Relaxed structures: Ge7Si

One point defect at a time was put into Ge7Si: Si vacancy; Ge vacancy (site 2 of 7); Si-on-Ge antisite (site 5 of 7). The perfect cell has 64 atoms. Its lattice was held, and the atoms relaxed.

Ge7Si (P21/m), relaxed in r2SCAN:
{"group": "P2_1/m", "cell": {"a": 9.504, "b": 3.976, "c": 9.504, "beta": 92.65}, "sites": [["Ge", "2e", 0.0729, 0.75, 0.9882], ["Ge", "2e", 0.1729, 0.75, 0.7555], ["Ge", "2e", 0.2354, 0.25, 0.3252], ["Ge", "2e", 0.2588, 0.75, 0.1775], ["Ge", "2e", 0.3212, 0.25, 0.7389], ["Ge", "2e", 0.4265, 0.25, 0.5098], ["Ge", "2e", 0.4905, 0.75, 0.074], ["Si", "2e", 0.0099, 0.25, 0.4313]]}

Ge7Si (P21/m), relaxed in PBEsol:
{"group": "P2_1/m", "cell": {"a": 9.494, "b": 3.98, "c": 9.495, "beta": 92.76}, "sites": [["Ge", "2e", 0.0728, 0.75, 0.9879], ["Ge", "2e", 0.1727, 0.75, 0.755], ["Ge", "2e", 0.2352, 0.25, 0.3251], ["Ge", "2e", 0.2589, 0.75, 0.1775], ["Ge", "2e", 0.3207, 0.25, 0.7387], ["Ge", "2e", 0.4266, 0.25, 0.5098], ["Ge", "2e", 0.4907, 0.75, 0.074], ["Si", "2e", 0.01, 0.25, 0.4318]]}

A neutral Si vacancy in Ge7Si (P21/m), 64-atom cell, relaxed in r2SCAN:
63
Lattice="0.4478 7.9523 -9.4936 0.4478 -7.9523 -9.4936 -9.5044 7.9523 -0.0083" pbc="T T T"
Ge -1.471 0.994 -17.41
Ge -5.592 6.962 -16.76
Ge -7.023 4.964 -16.572
Ge -1.703 2.982 -15.993
Ge -3.929 2.983 -14.986
Ge -3.934 7.024 -14.913
Ge -8.129 4.938 -14.356
Ge -8.06 8.946 -14.351
Ge 0 -0.994 -14.191
Ge 0 2.982 -14.191
Ge -4.189 0.994 -13.582
Ge -4.185 4.98 -13.585
Ge -6.42 0.994 -12.594
Ge -6.417 4.963 -12.587
Ge -6.295 8.946 -12.6
Ge -1.101 -1.025 -11.999
Ge -1.101 3.013 -11.999
Ge -1.299 7.234 -11.943
Ge -2.511 -3.057 -11.775
Ge -2.523 0.994 -11.766
Ge -2.511 5.045 -11.775
Ge -6.668 2.973 -11.175
Ge -6.632 6.962 -11.195
Ge -6.632 10.931 -11.195
Ge -8.957 2.963 -10.277
Ge -8.957 14.929 -10.277
Ge -8.89 6.953 -10.244
Ge -8.89 10.94 -10.244
Ge -3.516 8.946 -9.814
Si -3.636 -2.961 -9.639
Si -3.639 0.994 -9.626
Si -3.636 4.949 -9.639
Si -4.92 6.948 -9.486
Si -4.92 10.945 -9.486
Si -4.963 -0.984 -9.433
Si -4.963 2.972 -9.433
Ge 0.316 -2.999 -8.854
Ge 0.316 4.987 -8.854
Ge 0.357 -6.958 -8.823
Ge 0.309 0.994 -8.848
Ge -1.939 -2.967 -7.891
Ge -1.945 0.994 -7.882
Ge -1.939 4.955 -7.891
Ge -6.039 2.978 -7.266
Ge -6.034 6.972 -7.322
Ge -6.034 10.921 -7.322
Ge -7.451 0.994 -7.064
Ge -7.471 4.976 -7.078
Ge -7.47 8.946 -7.096
Ge -2.168 -0.988 -6.461
Ge -2.168 2.977 -6.461
Ge -2.15 6.959 -6.499
Ge -4.377 6.958 -5.492
Ge -4.382 2.917 -5.42
Ge -8.577 5.003 -4.863
Ge -8.568 8.946 -4.889
Ge -0.523 -0.958 -4.628
Ge -0.523 2.946 -4.628
Ge -4.633 4.96 -4.091
Ge -4.35 0.994 -3.819
Ge -6.865 4.978 -3.094
Ge -1.747 2.707 -2.45
Ge -7.116 6.967 -1.681

A neutral Si vacancy in Ge7Si (P21/m), 64-atom cell, relaxed in PBEsol:
63
Lattice="0.4563 7.9598 -9.4827 0.4563 -7.9598 -9.4827 -9.4945 7.9598 0.0007" pbc="T T T"
Ge -1.465 0.995 -17.419
Ge -5.568 6.968 -16.725
Ge -6.997 4.964 -16.547
Ge -1.684 2.976 -15.985
Ge -3.908 2.987 -14.967
Ge -3.923 7.061 -14.868
Ge -8.113 4.933 -14.329
Ge -8.025 8.955 -14.322
Ge 0.019 -0.991 -14.18
Ge 0.019 2.981 -14.18
Ge -4.173 0.995 -13.559
Ge -4.163 4.99 -13.564
Ge -6.406 0.995 -12.567
Ge -6.395 4.965 -12.564
Ge -6.243 8.955 -12.588
Ge -1.089 -1.034 -11.988
Ge -1.089 3.024 -11.988
Ge -1.354 7.333 -11.916
Ge -2.485 -3.082 -11.756
Ge -2.485 5.071 -11.756
Ge -2.509 0.995 -11.746
Ge -6.603 6.972 -11.177
Ge -6.603 10.937 -11.177
Ge -6.662 2.977 -11.148
Ge -8.963 2.96 -10.273
Ge -8.963 14.95 -10.273
Ge -8.865 6.958 -10.226
Ge -8.865 10.951 -10.226
Ge -3.452 8.955 -9.907
Si -3.629 -2.964 -9.629
Si -3.636 0.995 -9.609
Si -3.629 4.954 -9.629
Si -4.882 6.97 -9.48
Si -4.882 10.939 -9.48
Si -4.952 -0.987 -9.411
Si -4.952 2.977 -9.411
Ge 0.365 -6.965 -8.814
Ge 0.321 -3.007 -8.85
Ge 0.313 0.995 -8.84
Ge 0.321 4.997 -8.85
Ge -1.936 -2.966 -7.88
Ge -1.943 0.995 -7.867
Ge -1.936 4.956 -7.88
Ge -6.013 6.982 -7.321
Ge -6.013 10.928 -7.321
Ge -6.024 2.982 -7.243
Ge -7.454 4.985 -7.065
Ge -7.457 8.955 -7.081
Ge -7.434 0.995 -7.049
Ge -2.14 6.974 -6.502
Ge -2.166 -0.988 -6.443
Ge -2.166 2.978 -6.443
Ge -4.364 6.963 -5.485
Ge -4.379 2.889 -5.385
Ge -8.563 8.955 -4.872
Ge -8.569 5.017 -4.846
Ge -0.533 -0.955 -4.597
Ge -0.533 2.945 -4.597
Ge -4.619 4.959 -4.081
Ge -4.248 0.995 -3.712
Ge -6.852 4.985 -3.081
Ge -1.811 2.617 -2.433
Ge -7.118 6.973 -1.665

A neutral Ge vacancy (site 2 of 7) in Ge7Si (P21/m), 64-atom cell, relaxed in r2SCAN:
63
Lattice="0.4478 7.9523 -9.4936 0.4478 -7.9523 -9.4936 -9.5044 7.9523 -0.0083" pbc="T T T"
Ge -1.483 0.994 -17.34
Ge -5.636 6.965 -16.762
Ge -7.037 4.967 -16.54
Ge -1.674 2.979 -15.929
Ge -3.928 2.977 -14.964
Ge -4.052 7.018 -14.87
Ge -8.127 4.974 -14.334
Ge 0.069 -0.916 -14.152
Ge 0.069 2.904 -14.152
Ge -7.803 8.946 -14.161
Ge -4.218 4.959 -13.555
Ge -4.198 0.994 -13.549
Ge -4.688 8.946 -13.35
Ge -6.432 0.994 -12.55
Ge -6.433 5.035 -12.538
Ge -1.081 -0.98 -11.974
Ge -1.081 2.968 -11.974
Ge -1.184 6.982 -11.966
Ge -2.528 -2.961 -11.745
Ge -2.52 0.994 -11.738
Ge -2.528 4.949 -11.745
Ge -6.544 7.191 -11.278
Ge -6.544 10.702 -11.278
Ge -6.677 3.01 -11.133
Ge -8.827 7.007 -10.257
Ge -8.827 10.886 -10.257
Ge -8.949 2.988 -10.198
Ge -8.949 14.904 -10.198
Si -3.644 -2.986 -9.598
Si -3.658 0.994 -9.606
Si -3.644 4.974 -9.598
Si -3.632 8.946 -9.553
Si -4.969 -1.003 -9.404
Si -4.969 2.991 -9.404
Si -4.962 6.962 -9.427
Si -4.962 10.931 -9.427
Ge 0.309 -6.958 -8.801
Ge 0.318 -2.94 -8.821
Ge 0.305 0.994 -8.808
Ge 0.318 4.928 -8.821
Ge -1.971 0.994 -7.857
Ge -1.959 -2.951 -7.84
Ge -1.959 4.939 -7.84
Ge -6.084 2.975 -7.268
Ge -6.061 6.956 -7.284
Ge -6.061 10.937 -7.284
Ge -7.514 0.994 -7.025
Ge -7.485 4.973 -7.046
Ge -7.479 8.946 -7.048
Ge -2.234 -0.956 -6.403
Ge -2.234 2.944 -6.403
Ge -2.122 6.961 -6.436
Ge -4.376 6.963 -5.47
Ge -4.499 2.923 -5.377
Ge -8.575 4.967 -4.84
Ge -8.57 8.946 -4.848
Ge -0.497 -0.988 -4.65
Ge -0.497 2.976 -4.65
Ge -4.665 4.981 -4.061
Ge -6.881 4.906 -3.044
Ge -1.632 2.958 -2.473
Ge -3.126 0.994 -2.267
Ge -7.125 6.931 -1.64

A neutral Ge vacancy (site 2 of 7) in Ge7Si (P21/m), 64-atom cell, relaxed in PBEsol:
63
Lattice="0.4563 7.9598 -9.4827 0.4563 -7.9598 -9.4827 -9.4945 7.9598 0.0007" pbc="T T T"
Ge -1.469 0.995 -17.318
Ge -5.617 6.982 -16.718
Ge -7.013 4.973 -16.511
Ge -1.65 2.987 -15.917
Ge -3.907 2.985 -14.957
Ge -4.041 7.059 -14.819
Ge -8.106 4.981 -14.306
Ge 0.086 -0.9 -14.139
Ge 0.086 2.889 -14.139
Ge -7.747 8.955 -14.022
Ge -4.176 0.995 -13.539
Ge -4.201 4.968 -13.54
Ge -4.749 8.955 -13.242
Ge -6.407 0.995 -12.528
Ge -6.414 5.044 -12.507
Ge -1.066 -0.985 -11.96
Ge -1.066 2.975 -11.96
Ge -1.174 6.995 -11.944
Ge -2.518 -2.963 -11.724
Ge -2.504 0.995 -11.721
Ge -2.518 4.953 -11.724
Ge -6.5 7.274 -11.352
Ge -6.5 10.635 -11.352
Ge -6.657 3.015 -11.108
Ge -8.773 7.017 -10.262
Ge -8.773 10.893 -10.262
Ge -8.927 2.986 -10.167
Ge -8.927 14.924 -10.167
Si -3.646 -2.995 -9.583
Si -3.65 0.995 -9.591
Si -3.646 4.985 -9.583
Si -3.621 8.955 -9.542
Si -4.956 -1.002 -9.375
Si -4.956 2.992 -9.375
Si -4.959 6.979 -9.445
Si -4.959 10.93 -9.445
Ge 0.32 -6.965 -8.769
Ge 0.33 -2.929 -8.822
Ge 0.321 0.995 -8.815
Ge 0.33 4.919 -8.822
Ge -1.959 0.995 -7.854
Ge -1.953 -2.948 -7.835
Ge -1.953 4.938 -7.835
Ge -6.046 6.961 -7.291
Ge -6.046 10.948 -7.291
Ge -6.074 2.968 -7.235
Ge -7.47 4.976 -7.028
Ge -7.463 8.955 -7.037
Ge -7.519 0.995 -6.948
Ge -2.238 -0.953 -6.39
Ge -2.238 2.943 -6.39
Ge -2.106 6.963 -6.434
Ge -4.363 6.965 -5.474
Ge -4.498 2.891 -5.336
Ge -8.563 4.969 -4.823
Ge -8.556 8.955 -4.834
Ge -0.496 -0.992 -4.643
Ge -0.496 2.982 -4.643
Ge -4.657 4.982 -4.057
Ge -6.87 4.905 -3.024
Ge -1.63 2.955 -2.461
Ge -3.125 0.995 -2.268
Ge -7.114 6.935 -1.626

A neutral Si-on-Ge antisite (site 5 of 7) in Ge7Si (P21/m), 64-atom cell, relaxed in r2SCAN:
64
Lattice="0.4478 7.9523 -9.4936 0.4478 -7.9523 -9.4936 -9.5044 7.9523 -0.0083" pbc="T T T"
Ge -1.495 0.994 -17.345
Ge -5.646 6.991 -16.754
Ge -7.039 4.978 -16.537
Ge -1.73 2.983 -15.941
Ge -3.955 2.983 -14.944
Ge -3.963 6.963 -14.946
Ge -8.105 8.946 -14.375
Ge -8.126 4.968 -14.338
Ge -0.028 -0.989 -14.159
Ge -0.028 2.978 -14.159
Ge -4.208 0.994 -13.548
Ge -4.208 4.973 -13.549
Ge -6.432 8.946 -12.559
Ge -6.433 0.994 -12.549
Ge -6.431 4.97 -12.549
Ge -1.119 -0.99 -11.958
Ge -1.119 2.978 -11.958
Ge -1.122 6.96 -11.944
Ge -2.537 -2.979 -11.732
Ge -2.538 0.994 -11.733
Ge -2.537 4.967 -11.732
Ge -6.655 2.982 -11.141
Ge -6.655 6.961 -11.145
Ge -6.655 10.932 -11.145
Ge -8.908 2.977 -10.185
Ge -8.911 6.959 -10.196
Ge -8.911 10.934 -10.196
Ge -8.908 14.916 -10.185
Si -3.651 -2.977 -9.59
Si -3.647 0.994 -9.592
Si -3.651 4.965 -9.59
Si -3.64 8.946 -9.588
Si -4.968 -0.988 -9.398
Si -4.968 2.976 -9.398
Si -4.959 6.959 -9.406
Si -4.959 10.934 -9.406
Ge 0.332 -6.958 -8.77
Ge 0.302 -2.981 -8.802
Ge 0.303 0.994 -8.802
Ge 0.302 4.969 -8.802
Ge -1.955 -2.981 -7.854
Ge -1.954 0.994 -7.854
Ge -1.955 4.969 -7.854
Ge -6.094 2.95 -7.26
Ge -6.07 6.953 -7.266
Ge -6.07 10.939 -7.266
Si -7.483 0.994 -7.041
Ge -7.487 4.962 -7.043
Ge -7.485 8.946 -7.043
Ge -2.183 -0.994 -6.446
Ge -2.183 2.982 -6.446
Ge -2.177 6.958 -6.447
Ge -4.411 2.977 -5.452
Ge -4.402 6.957 -5.45
Ge -8.574 4.972 -4.844
Ge -8.576 8.946 -4.845
Ge -0.488 -0.994 -4.654
Ge -0.488 2.982 -4.654
Ge -4.655 4.968 -4.055
Ge -4.65 0.994 -4.049
Ge -6.879 4.971 -3.055
Ge -1.57 2.981 -2.45
Ge -2.985 0.994 -2.235
Ge -7.103 6.959 -1.647

A neutral Si-on-Ge antisite (site 5 of 7) in Ge7Si (P21/m), 64-atom cell, relaxed in PBEsol:
64
Lattice="0.4563 7.9598 -9.4827 0.4563 -7.9598 -9.4827 -9.4945 7.9598 0.0007" pbc="T T T"
Ge -1.48 0.995 -17.325
Ge -5.627 6.998 -16.731
Ge -7.015 4.983 -16.51
Ge -1.714 2.985 -15.924
Ge -3.937 2.986 -14.921
Ge -3.946 6.97 -14.924
Ge -8.082 8.955 -14.351
Ge -8.105 4.973 -14.311
Ge -0.014 -0.99 -14.143
Ge -0.014 2.98 -14.143
Ge -4.191 0.995 -13.529
Ge -4.19 4.978 -13.53
Ge -6.414 0.995 -12.524
Ge -6.411 4.974 -12.523
Ge -6.412 8.955 -12.535
Ge -1.106 -0.991 -11.944
Ge -1.106 2.981 -11.944
Ge -1.11 6.966 -11.927
Ge -2.522 -2.982 -11.713
Ge -2.524 0.995 -11.714
Ge -2.522 4.972 -11.713
Ge -6.634 2.984 -11.119
Ge -6.633 6.968 -11.124
Ge -6.633 10.942 -11.124
Ge -8.886 2.979 -10.162
Ge -8.889 6.965 -10.174
Ge -8.889 10.944 -10.174
Ge -8.886 14.93 -10.162
Si -3.643 -2.98 -9.576
Si -3.639 0.995 -9.578
Si -3.643 4.969 -9.576
Si -3.631 8.955 -9.574
Si -4.95 -0.989 -9.38
Si -4.95 2.979 -9.38
Si -4.94 6.966 -9.39
Si -4.94 10.944 -9.39
Ge 0.339 -6.965 -8.759
Ge 0.307 -2.984 -8.793
Ge 0.308 0.995 -8.793
Ge 0.307 4.974 -8.793
Ge -1.949 -2.984 -7.845
Ge -1.948 0.995 -7.844
Ge -1.949 4.974 -7.845
Ge -6.058 6.96 -7.255
Ge -6.058 10.95 -7.255
Ge -6.083 2.951 -7.248
Si -7.467 0.995 -7.026
Ge -7.472 4.966 -7.027
Ge -7.47 8.955 -7.028
Ge -2.176 -0.995 -6.44
Ge -2.176 2.985 -6.44
Ge -2.17 6.964 -6.441
Ge -4.402 2.98 -5.442
Ge -4.393 6.964 -5.438
Ge -8.561 4.977 -4.829
Ge -8.564 8.955 -4.83
Ge -0.484 -0.995 -4.648
Ge -0.484 2.985 -4.648
Ge -4.642 0.995 -4.041
Ge -4.646 4.972 -4.047
Ge -6.868 4.976 -3.04
Ge -1.566 2.983 -2.445
Ge -2.979 0.995 -2.227
Ge -7.091 6.965 -1.636
